Relaxed structures: La2Ag4ZnAl3

One point defect at a time was put into La2Ag4ZnAl3: Al vacancy (5-fold site); La-on-Al antisite (5-fold site); La interstitial. The perfect cell has 30 atoms. Its lattice was held, and the atoms relaxed.

La2Ag4ZnAl3 (C222), relaxed in PBEsol:
{"group": "C222", "cell": {"a": 6.276, "b": 6.277, "c": 10.496}, "sites": [["Ag", "2a", 0, 0, 0], ["Ag", "2b", 0, 0.5, 0], ["Ag", "4k", 0.25, 0.25, 0.6293], ["Al", "2d", 0, 0, 0.5], ["Al", "4k", 0.25, 0.25, 0.8701], ["La", "4k", 0.25, 0.25, 0.2538], ["Zn", "2c", 0, 0.5, 0.5]]}

A neutral Al vacancy (5-fold site) in La2Ag4ZnAl3 (C222), 30-atom cell, relaxed in PBEsol:
29
Lattice="-4.4379 -4.4379 0 -8.8768 4.4389 0 0 0 -10.4962" pbc="T T T"
Al -11.096 0.001 -9.22
Al -6.616 -0.028 -9.143
Al -2.26 0.028 -9.143
La -8.877 2.22 -7.965
La -4.413 -2.26 -7.855
La -8.901 -2.177 -7.855
Ag -2.178 -0.061 -6.587
Ag -11.096 0.001 -6.57
Ag -6.699 0.061 -6.587
Zn -6.657 -2.219 -5.297
Al -4.438 0 -5.298
Al -8.883 0.281 -5.129
Zn -10.785 2.213 -5.101
Zn -6.968 2.226 -5.101
Al -8.871 4.159 -5.129
Ag -4.335 -2.306 -4.031
Ag -8.98 -2.132 -4.031
Ag -8.877 2.22 -3.064
La -6.585 -0.085 -2.713
La -2.291 0.085 -2.713
La -11.096 0.001 -2.607
Al -4.4 -2.235 -1.411
Al -4.477 2.236 -1.411
Ag -8.846 0.135 -0.13
Ag -10.935 2.246 -0.141
Ag -6.818 2.193 -0.141
Ag -8.908 4.305 -0.13
Ag -6.657 -2.219 -0.047
Ag -4.438 0 -0.046

A neutral La-on-Al antisite (5-fold site) in La2Ag4ZnAl3 (C222), 30-atom cell, relaxed in PBEsol:
30
Lattice="-4.4379 -4.4379 0 -8.8768 4.4389 0 0 0 -10.4962" pbc="T T T"
Ag -6.657 -2.219 -10.474
Ag -4.438 0 -10.472
Ag -4.577 -4.094 -10.385
Ag -2.561 -2.082 -10.38
Ag -8.738 -0.344 -10.385
Ag -6.316 2.083 -10.38
Al -11.096 0.001 -9.352
Al -6.602 -0.053 -8.988
Al -2.275 0.053 -8.988
La -8.877 2.22 -7.892
La -4.47 -2.188 -7.712
La -4.407 2.188 -7.712
Ag -11.096 0.001 -6.835
Ag -2.152 -0.074 -6.469
Ag -6.725 0.075 -6.469
Zn -6.657 -2.219 -5.252
Al -13.162 0.005 -5.278
Al -9.029 -0.004 -5.278
Al -4.438 0 -5.258
Zn -11.104 2.054 -5.269
Zn -6.649 2.385 -5.269
Ag -8.877 2.22 -4.056
Ag -8.884 -2.212 -3.978
Ag -4.431 -2.225 -3.978
La -6.648 -0.002 -2.788
La -2.229 0.003 -2.788
La -11.096 0.001 -2.61
Al -4.547 -2.103 -1.517
Al -4.329 2.104 -1.517
La -8.877 2.22 -1.2

A neutral La-on-Al antisite (5-fold site) in La2Ag4ZnAl3 (C222), 30-atom cell, relaxed in r2SCAN:
30
Lattice="-4.4838 -4.4838 0 -8.968 4.4842 0 0 0 -10.6003" pbc="T T T"
Ag -6.726 -2.242 -10.586
Ag -4.484 0 -10.584
Ag -4.615 -4.129 -10.487
Ag -2.592 -2.112 -10.477
Ag -8.837 -0.354 -10.487
Ag -6.376 2.112 -10.477
Al -11.21 0 -9.423
Al -6.681 -0.044 -9.094
Al -2.286 0.044 -9.094
La -8.968 2.242 -7.961
La -4.52 -2.204 -7.798
La -4.448 2.205 -7.798
Ag -11.21 0 -6.874
Ag -2.178 -0.071 -6.54
Ag -6.789 0.071 -6.54
Zn -6.726 -2.242 -5.303
Al -13.309 0.012 -5.324
Al -9.111 -0.011 -5.324
Al -4.484 0 -5.315
Zn -11.224 2.081 -5.311
Zn -6.711 2.404 -5.311
Ag -8.968 2.242 -4.11
Ag -4.482 -2.242 -4.022
Ag -4.486 2.242 -4.022
La -6.701 -0.014 -2.811
La -2.267 0.015 -2.811
La -11.21 0 -2.65
Al -4.579 -2.139 -1.534
Al -4.389 2.139 -1.534
La -8.968 2.242 -1.203

A neutral La interstitial in La2Ag4ZnAl3 (C222), 30-atom cell, relaxed in PBEsol:
31
Lattice="-4.4379 -4.4379 0 -8.8768 4.4389 0 0 0 -10.4962" pbc="T T T"
Ag -5.914 -2.363 -10.316
Al -6.656 -0.154 -9.394
Al -2.152 -0.081 -9.171
Al -11.299 0.113 -9.099
Ag -6.771 2.148 -8.437
La -8.502 -2.227 -7.953
La -4.453 -2.161 -7.604
La -9.363 2.154 -7.62
Ag -6.658 0.009 -6.688
Ag -2.314 0.044 -6.583
Ag -11.206 -0.109 -6.535
Al -8.88 -0.228 -5.283
Al -0.134 0 -5.275
Zn -6.421 2.147 -5.28
Zn -6.921 -2.158 -5.212
Zn -2.272 -2.19 -5.171
Al -4.49 0.275 -5.215
Ag -4.583 -2.11 -4.148
Ag -8.761 2.131 -4.136
Ag -8.931 -2.173 -3.461
La -11.237 0.049 -2.996
La -6.68 -0.05 -2.804
La -2.249 0.076 -2.81
Al -4.311 -2.226 -1.708
Al -9.377 2.203 -1.717
La -6.516 2.293 -0.958
Al -8.057 -2.07 -0.924
Ag -8.861 4.271 -0.228
Ag -4.343 -0.022 -0.15
Ag -2.393 -2.244 -0.026
Ag -9.015 0.23 -0.045

A neutral La interstitial in La2Ag4ZnAl3 (C222), 30-atom cell, relaxed in r2SCAN:
31
Lattice="-4.4838 -4.4838 0 -8.968 4.4842 0 0 0 -10.6003" pbc="T T T"
Ag -6.017 -2.376 -10.448
Al -6.708 -0.141 -9.475
Al -2.17 -0.094 -9.311
Al -11.408 0.091 -9.159
Ag -6.818 2.153 -8.443
La -8.57 -2.24 -8.064
La -4.5 -2.189 -7.709
La -9.457 2.173 -7.712
Ag -6.718 -0.012 -6.709
Ag -2.341 0.052 -6.699
Ag -11.329 -0.094 -6.568
Zn -7.002 -2.214 -5.257
Al -8.969 -0.239 -5.327
Al -0.172 0.003 -5.343
Al -4.507 0.279 -5.272
Zn -6.475 2.172 -5.333
Zn -2.304 -2.159 -5.238
Ag -4.632 -2.134 -4.192
Ag -8.86 2.162 -4.188
Ag -9.029 -2.204 -3.498
La -11.36 0.07 -3.057
La -6.754 -0.051 -2.833
La -2.266 0.068 -2.801
Al -4.366 -2.246 -1.716
Al -9.449 2.22 -1.726
Al -8.166 -2.1 -0.958
La -6.595 2.34 -0.913
Ag -4.393 -0.032 -0.153
Ag -8.942 4.345 -0.225
Ag -2.408 -2.306 -0.041
Ag -9.091 0.223 -0.035
